Relaxed structures: BaSrPd2P2

In BaSrPd2P2, one P atom in 8 was replaced by S, As or Se. All runs used one cell of 24 atoms, in which the atoms and the lattice relaxed.

BaSrPd2P2 (P-3m1), relaxed in HSE06:
{"group": "P-3m1", "cell": {"a": 4.167, "c": 9.225}, "sites": [["Ba", "1a", 0, 0, 0], ["P", "2d", "1/3", "2/3", 0.2592], ["Pd", "2d", "1/3", "2/3", 0.7398], ["Sr", "1b", 0, 0, 0.5]]}

S substituting for P in BaSrPd2P2 (P-3m1), 1 in 8, relaxed in r2SCAN:
{"group": "P3m1", "cell": {"a": 8.379, "c": 9.134}, "sites": [["Ba", "1b", "1/3", "2/3", 0.0004], ["Ba", "3d", 0.332, 0.166, 0.9973], ["P", "1c", "2/3", "1/3", 0.2582], ["P", "3d", 0.0025, 0.5012, 0.7402], ["P", "3d", 0.1662, 0.3324, 0.2613], ["Pd", "1a", 0, 0, 0.2614], ["Pd", "1c", "2/3", "1/3", 0.7402], ["Pd", "3d", 0.1701, 0.3401, 0.7398], ["Pd", "3d", 0.5001, 0.0002, 0.26], ["S", "1a", 0, 0, 0.7367], ["Sr", "1b", "1/3", "2/3", 0.5011], ["Sr", "3d", 0.3339, 0.167, 0.502]]}

S substituting for P in BaSrPd2P2 (P-3m1), 1 in 8, relaxed in PBEsol:
{"group": "P3m1", "cell": {"a": 8.282, "c": 9.04}, "sites": [["Ba", "1b", "1/3", "2/3", 0.0003], ["Ba", "3d", 0.3319, 0.166, 0.9973], ["P", "1c", "2/3", "1/3", 0.2571], ["P", "3d", 0.0019, 0.501, 0.7409], ["P", "3d", 0.1663, 0.3326, 0.2607], ["Pd", "1a", 0, 0, 0.2607], ["Pd", "1c", "2/3", "1/3", 0.7407], ["Pd", "3d", 0.1692, 0.3384, 0.7401], ["Pd", "3d", 0.5001, 0.0002, 0.2597], ["S", "1a", 0, 0, 0.7378], ["Sr", "1b", "1/3", "2/3", 0.5012], ["Sr", "3d", 0.3339, 0.1669, 0.502]]}

S substituting for P in BaSrPd2P2 (P-3m1), 1 in 8, relaxed in HSE06:
{"group": "P3m1", "cell": {"a": 8.371, "c": 9.117}, "sites": [["Ba", "1b", "1/3", "2/3", 0.0003], ["Ba", "3d", 0.332, 0.166, 0.9971], ["P", "1c", "2/3", "1/3", 0.2574], ["P", "3d", 0.0035, 0.5018, 0.7411], ["P", "3d", 0.1662, 0.3325, 0.2602], ["Pd", "1a", 0, 0, 0.2613], ["Pd", "1c", "2/3", "1/3", 0.74], ["Pd", "3d", 0.1697, 0.3393, 0.7399], ["Pd", "3d", 0.5003, 0.0006, 0.26], ["S", "1a", 0, 0, 0.7378], ["Sr", "1b", "1/3", "2/3", 0.5013], ["Sr", "3d", 0.3336, 0.1668, 0.5022]]}

As substituting for P in BaSrPd2P2 (P-3m1), 1 in 8, relaxed in r2SCAN:
{"group": "P3m1", "cell": {"a": 8.378, "c": 9.248}, "sites": [["As", "1a", 0, 0, 0.7404], ["Ba", "1b", "1/3", "2/3", 0.0024], ["Ba", "3d", 0.3345, 0.1673, 0.0015], ["P", "1c", "2/3", "1/3", 0.2604], ["P", "3d", 0.1665, 0.333, 0.26], ["P", "3d", 0.5014, 0.0028, 0.7396], ["Pd", "1a", 0, 0, 0.2606], ["Pd", "1c", "2/3", "1/3", 0.7396], ["Pd", "3d", 0, 0.5, 0.2604], ["Pd", "3d", 0.1727, 0.3454, 0.7395], ["Sr", "1b", "1/3", "2/3", 0.4973], ["Sr", "3d", 0.3346, 0.1673, 0.4987]]}

As substituting for P in BaSrPd2P2 (P-3m1), 1 in 8, relaxed in PBEsol:
{"group": "P3m1", "cell": {"a": 8.289, "c": 9.143}, "sites": [["As", "1a", 0, 0, 0.7416], ["Ba", "1b", "1/3", "2/3", 0.0025], ["Ba", "3d", 0.3346, 0.1673, 0.0018], ["P", "1c", "2/3", "1/3", 0.2596], ["P", "3d", 0.1665, 0.3329, 0.259], ["P", "3d", 0.5016, 0.0031, 0.7405], ["Pd", "1a", 0, 0, 0.2603], ["Pd", "1c", "2/3", "1/3", 0.7398], ["Pd", "3d", 0.0001, 0.5, 0.2603], ["Pd", "3d", 0.1729, 0.3457, 0.7396], ["Sr", "1b", "1/3", "2/3", 0.497], ["Sr", "3d", 0.3345, 0.1672, 0.4985]]}

As substituting for P in BaSrPd2P2 (P-3m1), 1 in 8, relaxed in HSE06:
{"group": "P3m1", "cell": {"a": 8.37, "c": 9.237}, "sites": [["As", "1a", 0, 0, 0.7412], ["Ba", "1b", "1/3", "2/3", 0.0026], ["Ba", "3d", 0.3346, 0.1673, 0.0017], ["P", "1c", "2/3", "1/3", 0.2594], ["P", "3d", 0.1665, 0.3329, 0.259], ["P", "3d", 0.5016, 0.0033, 0.7408], ["Pd", "1a", 0, 0, 0.2606], ["Pd", "1c", "2/3", "1/3", 0.7398], ["Pd", "3d", 0.0001, 0.5001, 0.2602], ["Pd", "3d", 0.1726, 0.3452, 0.7395], ["Sr", "1b", "1/3", "2/3", 0.4971], ["Sr", "3d", 0.3349, 0.1674, 0.4986]]}

Se substituting for P in BaSrPd2P2 (P-3m1), 1 in 8, relaxed in r2SCAN:
{"group": "P3m1", "cell": {"a": 8.419, "c": 9.153}, "sites": [["Ba", "1b", "1/3", "2/3", 0.0023], ["Ba", "3d", 0.3343, 0.1671, 0], ["P", "1c", "2/3", "1/3", 0.2588], ["P", "3d", 0, 0.5, 0.7401], ["P", "3d", 0.1661, 0.3322, 0.2609], ["Pd", "1a", 0, 0, 0.2615], ["Pd", "1c", "2/3", "1/3", 0.7402], ["Pd", "3d", 0.1745, 0.3489, 0.7398], ["Pd", "3d", 0.5001, 0.0001, 0.2601], ["Se", "1a", 0, 0, 0.7372], ["Sr", "1b", "1/3", "2/3", 0.4985], ["Sr", "3d", 0.3364, 0.1682, 0.4996]]}

Se substituting for P in BaSrPd2P2 (P-3m1), 1 in 8, relaxed in PBEsol:
{"group": "P3m1", "cell": {"a": 8.324, "c": 9.053}, "sites": [["Ba", "1b", "1/3", "2/3", 0.0023], ["Ba", "3d", 0.3341, 0.1671, 0.0002], ["P", "1c", "2/3", "1/3", 0.2577], ["P", "3d", 0.1661, 0.3323, 0.2602], ["P", "3d", 0.5004, 0.0008, 0.7409], ["Pd", "1a", 0, 0, 0.261], ["Pd", "1c", "2/3", "1/3", 0.7409], ["Pd", "3d", 0.0002, 0.5001, 0.2598], ["Pd", "3d", 0.1741, 0.3482, 0.7399], ["Se", "1a", 0, 0, 0.7382], ["Sr", "1b", "1/3", "2/3", 0.4986], ["Sr", "3d", 0.3363, 0.1681, 0.4995]]}

Se substituting for P in BaSrPd2P2 (P-3m1), 1 in 8, relaxed in HSE06:
{"group": "P3m1", "cell": {"a": 8.41, "c": 9.139}, "sites": [["Ba", "1b", "1/3", "2/3", 0.0013], ["Ba", "3d", 0.3344, 0.1672, 0.9997], ["P", "1c", "2/3", "1/3", 0.258], ["P", "3d", 0.0017, 0.5008, 0.741], ["P", "3d", 0.1661, 0.3322, 0.2597], ["Pd", "1a", 0, 0, 0.2613], ["Pd", "1c", "2/3", "1/3", 0.7401], ["Pd", "3d", 0.1734, 0.3468, 0.7399], ["Pd", "3d", 0.5001, 0.0002, 0.2601], ["Se", "1a", 0, 0, 0.7384], ["Sr", "1b", "1/3", "2/3", 0.4996], ["Sr", "3d", 0.3363, 0.1681, 0.5001]]}
